Relaxed structures: MgGeN2

In MgGeN2, one N atom in 20 was replaced by S or As. All runs used one cell of 40 atoms, in which the atoms and the lattice relaxed.

S substituting for N in MgGeN2 (I-42d), 1 in 20, relaxed in r2SCAN:
40
Lattice="0.0264 0.0001 -8.7143 2.3784 7.0987 -4.3645 7.0812 -2.3659 4.3354" pbc="T T T"
Mg 2.402 4.787 -10.875
N 3.571 3.382 -9.84
Ge 2.402 2.376 -8.75
Mg 4.731 4.729 -8.706
N 3.455 1.175 -7.726
N 6.11 3.543 -7.655
N 1.404 3.573 -7.683
N 3.366 5.882 -7.577
Ge 2.592 -0.145 -6.748
Mg 4.754 2.349 -6.572
Ge 7.1 4.736 -6.595
Ge 2.375 4.685 -6.514
N 3.595 3.713 -5.468
N 8.254 3.728 -5.484
N 5.942 5.72 -5.493
N 3.565 -1.036 -5.445
N 5.905 0.99 -5.438
S 1.2 1.096 -5.448
Ge 4.712 0 -4.373
Mg 7.087 2.383 -4.419
Ge 4.784 4.71 -4.413
Mg 2.382 7.094 -4.372
Ge 9.261 4.589 -4.184
Mg 2.541 2.564 -4.13
N 5.714 -1.197 -3.323
N 5.747 3.542 -3.29
N 3.765 5.88 -3.343
N 3.765 1.17 -3.232
Mg 6.943 0.199 -2.425
Mg 2.367 0.004 -2.175
Ge 4.751 2.39 -2.177
Mg 7.084 4.679 -2.138
N 1.182 1.372 -1.088
N 5.926 1.399 -1.106
N 8.296 3.32 -1.085
Mg 4.782 -0.016 -0.076
Ge 7.102 2.361 0.007
N 8.071 1.21 1.136
N 6.024 -1.186 1.154
Ge 7.071 0.007 2.191

S substituting for N in MgGeN2 (I-42d), 1 in 20, relaxed in PBEsol:
40
Lattice="0.0265 0.0001 -8.6893 2.387 7.1204 -4.352 7.106 -2.3729 4.323" pbc="T T T"
Mg 2.411 4.804 -10.841
N 3.585 3.392 -9.814
Ge 2.411 2.382 -8.727
Mg 4.746 4.743 -8.679
N 3.469 1.177 -7.706
N 1.41 3.584 -7.665
N 6.131 3.553 -7.633
N 3.378 5.902 -7.555
Ge 2.596 -0.142 -6.728
Mg 4.771 2.354 -6.554
Ge 7.124 4.751 -6.576
Ge 2.383 4.698 -6.496
N 3.608 3.721 -5.455
N 8.285 3.742 -5.467
N 5.962 5.739 -5.477
N 3.573 -1.039 -5.429
N 5.926 0.993 -5.42
S 1.206 1.108 -5.433
Ge 4.726 0 -4.361
Mg 7.112 2.393 -4.41
Ge 4.8 4.723 -4.401
Mg 2.391 7.115 -4.361
Ge 9.299 4.61 -4.174
Mg 2.553 2.575 -4.108
N 5.734 -1.203 -3.317
N 5.77 3.553 -3.281
N 3.776 5.898 -3.333
N 3.778 1.171 -3.219
Mg 6.966 0.202 -2.429
Mg 2.374 0.003 -2.168
Ge 4.771 2.396 -2.17
Mg 7.107 4.693 -2.128
N 1.186 1.374 -1.084
N 5.949 1.4 -1.101
N 8.326 3.331 -1.082
Mg 4.801 -0.018 -0.079
Ge 7.128 2.366 0.008
N 8.1 1.214 1.137
N 6.043 -1.19 1.154
Ge 7.096 0.005 2.187

As substituting for N in MgGeN2 (I-42d), 1 in 20, relaxed in r2SCAN:
40
Lattice="0.0336 0 -8.6307 2.3963 7.1167 -4.3246 7.1157 -2.3703 4.2878" pbc="T T T"
Mg 2.426 4.837 -10.725
N 3.602 3.383 -9.77
Ge 2.432 2.365 -8.683
Mg 4.758 4.75 -8.631
N 3.498 1.149 -7.709
N 1.434 3.597 -7.664
N 6.145 3.544 -7.585
N 3.361 5.876 -7.488
Ge 2.544 -0.096 -6.657
Mg 4.767 2.329 -6.517
Ge 7.143 4.742 -6.534
Ge 2.395 4.667 -6.447
N 5.98 5.73 -5.456
N 3.584 -1.056 -5.429
N 5.931 0.978 -5.375
As 1.217 1.249 -5.395
N 3.635 3.708 -5.413
N 8.28 3.754 -5.411
Ge 4.706 -0.018 -4.36
Mg 7.131 2.397 -4.421
Ge 4.825 4.715 -4.387
Mg 2.413 7.099 -4.326
Ge 9.38 4.661 -4.187
Mg 2.606 2.621 -3.987
N 5.705 -1.225 -3.337
N 5.794 3.541 -3.266
N 3.812 5.867 -3.331
N 3.831 1.16 -3.171
Mg 6.929 0.235 -2.51
Mg 2.369 0.002 -2.17
Ge 4.808 2.393 -2.144
Mg 7.133 4.677 -2.101
N 1.188 1.37 -1.08
N 5.974 1.405 -1.097
N 8.349 3.297 -1.067
Mg 4.829 -0.039 -0.095
Ge 7.145 2.352 0.015
N 6.04 -1.211 1.183
N 8.097 1.246 1.191
Ge 7.093 -0.008 2.179

As substituting for N in MgGeN2 (I-42d), 1 in 20, relaxed in PBEsol:
40
Lattice="0.0318 -0.0002 -8.5979 2.4042 7.1406 -4.3074 7.1428 -2.3781 4.273" pbc="T T T"
Mg 2.435 4.859 -10.677
N 3.614 3.394 -9.737
Ge 2.441 2.371 -8.651
Mg 4.771 4.765 -8.596
N 3.513 1.151 -7.685
N 1.439 3.611 -7.642
N 6.164 3.553 -7.556
N 3.373 5.896 -7.459
Ge 2.548 -0.093 -6.633
Mg 4.781 2.333 -6.49
Ge 7.167 4.758 -6.51
Ge 2.401 4.68 -6.421
N 3.589 -1.061 -5.408
As 1.222 1.272 -5.374
N 3.646 3.714 -5.391
N 8.312 3.772 -5.39
N 5.998 5.75 -5.436
N 5.951 0.982 -5.348
Mg 7.158 2.409 -4.409
Ge 4.841 4.73 -4.37
Ge 4.716 -0.019 -4.343
Mg 2.421 7.122 -4.309
Ge 9.417 4.682 -4.169
Mg 2.62 2.634 -3.95
N 5.724 -1.233 -3.33
N 5.818 3.553 -3.253
N 3.822 5.886 -3.318
N 3.844 1.16 -3.152
Mg 6.95 0.237 -2.52
Mg 2.375 0.002 -2.161
Ge 4.831 2.399 -2.133
Mg 7.157 4.692 -2.086
N 1.192 1.371 -1.074
N 6.002 1.403 -1.092
N 8.381 3.309 -1.06
Mg 4.849 -0.043 -0.1
Ge 7.174 2.356 0.019
N 6.06 -1.214 1.185
N 8.129 1.252 1.198
Ge 7.119 -0.009 2.175
